Relaxed structures: AuAl

Films of AuAl with (010) faces were cut to different thicknesses. Each has the bulk's composition, and bare surfaces. The in-plane lattice was held at the bulk's, and all atoms relaxed.

AuAl (P21/m), relaxed in PBE (GPAW):
{"group": "P2_1/m", "cell": {"a": 6.351, "b": 3.487, "c": 6.412, "beta": 90.11}, "sites": [["Al", "2e", 0.1787, 0.75, 0.568], ["Al", "2e", 0.3214, 0.25, 0.0668], ["Au", "2e", 0.0097, 0.75, 0.1897], ["Au", "2e", 0.4914, 0.25, 0.6895]]}

The (010) surface of AuAl (P21/m), 3.5 Å film, relaxed in PBE (GPAW):
8
Lattice="6.4108 -0.0005 0 -0.0106 6.3489 0 0 0 14.7452" pbc="T T F"
Al 6.019 1.985 6.617
Al 2.808 5.16 6.617
Au 1.923 2.857 6.861
Au 5.123 6.031 6.861
Au 1.277 0.318 7.884
Au 4.478 3.492 7.884
Al 3.592 1.188 8.128
Al 0.381 4.363 8.128

The (010) surface of AuAl (P21/m), 5.2 Å film, relaxed in PBE (GPAW):
12
Lattice="6.4108 -0.0005 0 -0.0106 6.3489 0 0 0 16.4904" pbc="T T F"
Al 0.311 1.998 6.623
Au 4.443 3.121 6.583
Al 2.871 5.171 6.629
Au 5.157 6.283 6.581
Au 1.268 0.058 8.245
Al 3.654 1.229 8.245
Au 1.933 3.219 8.245
Al 5.968 4.403 8.245
Al 0.311 1.998 9.867
Au 4.443 3.121 9.907
Al 2.871 5.171 9.862
Au 5.157 6.283 9.909

The (010) surface of AuAl (P21/m), 7.0 Å film, relaxed in PBE (GPAW):
16
Lattice="6.4108 -0.0005 0 -0.0106 6.3489 0 0 0 18.2356" pbc="T T F"
Au 4.43 3.059 6.613
Au 5.17 6.215 6.606
Al 0.296 1.958 6.667
Al 2.882 5.132 6.676
Au 1.242 0.023 8.175
Al 3.643 1.163 8.241
Au 1.959 3.179 8.174
Al 5.983 4.338 8.243
Al 0.417 2.011 9.993
Al 2.757 5.185 9.994
Au 4.441 3.17 10.062
Au 5.158 6.325 10.061
Au 1.23 0.133 11.629
Al 3.518 1.217 11.559
Au 1.97 3.29 11.622
Al 6.105 4.391 11.569

The (010) surface of AuAl (P21/m), 8.7 Å film, relaxed in PBE (GPAW):
20
Lattice="6.4108 -0.0005 0 -0.0106 6.3489 0 0 0 19.9808" pbc="T T F"
Al 0.304 1.989 6.643
Au 4.436 3.084 6.589
Al 2.88 5.163 6.649
Au 5.165 6.249 6.587
Au 1.24 0.064 8.17
Al 3.636 1.188 8.225
Au 1.96 3.228 8.169
Al 5.981 4.362 8.226
Al 0.452 2.054 9.99
Au 4.413 3.172 9.99
Al 2.734 5.227 9.99
Au 5.186 6.341 9.99
Au 1.24 0.064 11.811
Al 3.636 1.188 11.756
Au 1.96 3.228 11.812
Al 5.981 4.362 11.754
Al 0.304 1.989 13.338
Al 2.88 5.163 13.332
Au 4.436 3.084 13.392
Au 5.165 6.249 13.394
